Relaxed structures: Sn3GeO8

In Sn3GeO8, every Ge atom was replaced by Si or Hf. Each began in the structure of Sn3GeO8, and the atoms and the lattice relaxed within its symmetry.

Sn3GeO8 (Cmmm), relaxed in r2SCAN (our DFT code):
{"group": "Cmmm", "cell": {"a": 6.593, "b": 6.621, "c": 6.244}, "sites": [["Ge", "2a", 0, 0, 0], ["O", "4g", 0.2087, 0.5, 0], ["O", "4h", 0.1929, 0.5, 0.5], ["O", "8n", 0, 0.1879, 0.2336], ["Sn", "2d", 0, 0, 0.5], ["Sn", "4l", 0, 0.5, 0.2433]]}

Sn3GeO8 (Cmmm), relaxed in BLYP (VASP):
{"group": "Cmmm", "cell": {"a": 6.771, "b": 6.803, "c": 6.388}, "sites": [["Ge", "2a", 0, 0, 0], ["O", "4g", 0.2066, 0.5, 0], ["O", "4h", 0.1922, 0.5, 0.5], ["O", "8n", 0, 0.1871, 0.2345], ["Sn", "2d", 0, 0, 0.5], ["Sn", "4l", 0, 0.5, 0.2437]]}

Sn3GeO8 (Cmmm), relaxed in r2SCAN+D3(BJ) (our DFT code):
{"group": "Cmmm", "cell": {"a": 6.575, "b": 6.603, "c": 6.236}, "sites": [["Ge", "2a", 0, 0, 0], ["O", "4g", 0.2089, 0.5, 0], ["O", "4h", 0.1929, 0.5, 0.5], ["O", "8n", 0, 0.188, 0.2336], ["Sn", "2d", 0, 0, 0.5], ["Sn", "4l", 0, 0.5, 0.2433]]}

Sn3GeO8 (Cmmm), relaxed in HISS+SOC (our DFT code):
{"group": "Cmmm", "cell": {"a": 6.537, "b": 6.566, "c": 6.181}, "sites": [["Ge", "2a", 0, 0, 0], ["O", "4g", 0.2085, 0.5, 0], ["O", "4h", 0.193, 0.5, 0.5], ["O", "8n", 0, 0.188, 0.2339], ["Sn", "2d", 0, 0, 0.5], ["Sn", "4l", 0, 0.5, 0.2434]]}

Sn3SiO8 (Cmmm), relaxed in r2SCAN (our DFT code):
{"group": "Cmmm", "cell": {"a": 6.515, "b": 6.53, "c": 6.154}, "sites": [["O", "4g", 0.2185, 0.5, 0], ["O", "4h", 0.1923, 0.5, 0.5], ["O", "8n", 0, 0.1837, 0.2224], ["Si", "2a", 0, 0, 0], ["Sn", "2d", 0, 0, 0.5], ["Sn", "4l", 0, 0.5, 0.239]]}

Sn3SiO8 (Cmmm), relaxed in BLYP (VASP):
{"group": "Cmmm", "cell": {"a": 6.675, "b": 6.693, "c": 6.282}, "sites": [["O", "4g", 0.2178, 0.5, 0], ["O", "4h", 0.1917, 0.5, 0.5], ["O", "8n", 0, 0.1821, 0.2213], ["Si", "2a", 0, 0, 0], ["Sn", "2d", 0, 0, 0.5], ["Sn", "4l", 0, 0.5, 0.239]]}

Sn3SiO8 (Cmmm), relaxed in r2SCAN+D3(BJ) (our DFT code):
{"group": "Cmmm", "cell": {"a": 6.497, "b": 6.511, "c": 6.146}, "sites": [["O", "4g", 0.2188, 0.5, 0], ["O", "4h", 0.1924, 0.5, 0.5], ["O", "8n", 0, 0.1838, 0.2224], ["Si", "2a", 0, 0, 0], ["Sn", "2d", 0, 0, 0.5], ["Sn", "4l", 0, 0.5, 0.239]]}

Sn3SiO8 (Cmmm), relaxed in HISS+SOC (our DFT code):
{"group": "Cmmm", "cell": {"a": 6.46, "b": 6.479, "c": 6.095}, "sites": [["O", "4g", 0.218, 0.5, 0], ["O", "4h", 0.1925, 0.5, 0.5], ["O", "8n", 0, 0.184, 0.2232], ["Si", "2a", 0, 0, 0], ["Sn", "2d", 0, 0, 0.5], ["Sn", "4l", 0, 0.5, 0.2393]]}

Sn3HfO8 (Cmmm), relaxed in r2SCAN (our DFT code):
{"group": "Cmmm", "cell": {"a": 6.752, "b": 6.775, "c": 6.417}, "sites": [["Hf", "2a", 0, 0, 0], ["O", "4i", 0, 0.3071, 0], ["O", "4j", 0, 0.3047, 0.5], ["O", "8o", 0.1954, 0, 0.2513], ["Sn", "2d", 0, 0, 0.5], ["Sn", "4l", 0, 0.5, 0.2509]]}

Sn3HfO8 (Cmmm), relaxed in BLYP (VASP):
{"group": "Cmmm", "cell": {"a": 6.908, "b": 6.927, "c": 6.541}, "sites": [["Hf", "2a", 0, 0, 0], ["O", "4i", 0, 0.3054, 0], ["O", "4j", 0, 0.3055, 0.5], ["O", "8o", 0.1938, 0, 0.2484], ["Sn", "2d", 0, 0, 0.5], ["Sn", "4l", 0, 0.5, 0.25]]}

Sn3HfO8 (Cmmm), relaxed in r2SCAN+D3(BJ) (our DFT code):
{"group": "Cmmm", "cell": {"a": 6.735, "b": 6.758, "c": 6.408}, "sites": [["Hf", "2a", 0, 0, 0], ["O", "4i", 0, 0.3071, 0], ["O", "4j", 0, 0.3046, 0.5], ["O", "8o", 0.1955, 0, 0.2513], ["Sn", "2d", 0, 0, 0.5], ["Sn", "4l", 0, 0.5, 0.2509]]}

Sn3HfO8 (Cmmm), relaxed in HISS+SOC (our DFT code):
{"group": "Cmmm", "cell": {"a": 6.703, "b": 6.727, "c": 6.364}, "sites": [["Hf", "2a", 0, 0, 0], ["O", "4i", 0, 0.3083, 0], ["O", "4j", 0, 0.3047, 0.5], ["O", "8o", 0.196, 0, 0.2529], ["Sn", "2d", 0, 0, 0.5], ["Sn", "4l", 0, 0.5, 0.2515]]}

Sn3SiO8 (Cmmm), held on the lattice of Sn3GeO8, relaxed in r2SCAN (our DFT code):
{"group": "Cmmm", "cell": {"a": 6.593, "b": 6.621, "c": 6.244}, "sites": [["O", "4g", 0.2168, 0.5, 0], ["O", "4h", 0.1916, 0.5, 0.5], ["O", "8n", 0, 0.1826, 0.2222], ["Si", "2a", 0, 0, 0], ["Sn", "2d", 0, 0, 0.5], ["Sn", "4l", 0, 0.5, 0.2391]]}

Sn3SiO8 (Cmmm), held on the lattice of Sn3GeO8, relaxed in PBEsol (our DFT code):
{"group": "Cmmm", "cell": {"a": 6.61, "b": 6.637, "c": 6.268}, "sites": [["O", "4g", 0.2167, 0.5, 0], ["O", "4h", 0.1913, 0.5, 0.5], ["O", "8n", 0, 0.1821, 0.222], ["Si", "2a", 0, 0, 0], ["Sn", "2d", 0, 0, 0.5], ["Sn", "4l", 0, 0.5, 0.239]]}

Sn3SiO8 (Cmmm), held on the lattice of Sn3GeO8, relaxed in BLYP (VASP):
{"group": "Cmmm", "cell": {"a": 6.771, "b": 6.804, "c": 6.388}, "sites": [["O", "4g", 0.2154, 0.5, 0], ["O", "4h", 0.1909, 0.5, 0.5], ["O", "8n", 0, 0.1806, 0.2208], ["Si", "2a", 0, 0, 0], ["Sn", "2d", 0, 0, 0.5], ["Sn", "4l", 0, 0.5, 0.2389]]}

Sn3SiO8 (Cmmm), held on the lattice of Sn3GeO8, relaxed in r2SCAN+D3(BJ) (our DFT code):
{"group": "Cmmm", "cell": {"a": 6.575, "b": 6.603, "c": 6.236}, "sites": [["O", "4g", 0.2171, 0.5, 0], ["O", "4h", 0.1917, 0.5, 0.5], ["O", "8n", 0, 0.1828, 0.2223], ["Si", "2a", 0, 0, 0], ["Sn", "2d", 0, 0, 0.5], ["Sn", "4l", 0, 0.5, 0.239]]}

Sn3SiO8 (Cmmm), held on the lattice of Sn3GeO8, relaxed in HISS+SOC (our DFT code):
{"group": "Cmmm", "cell": {"a": 6.537, "b": 6.566, "c": 6.181}, "sites": [["O", "4g", 0.2161, 0.5, 0], ["O", "4h", 0.1919, 0.5, 0.5], ["O", "8n", 0, 0.183, 0.2232], ["Si", "2a", 0, 0, 0], ["Sn", "2d", 0, 0, 0.5], ["Sn", "4l", 0, 0.5, 0.2393]]}
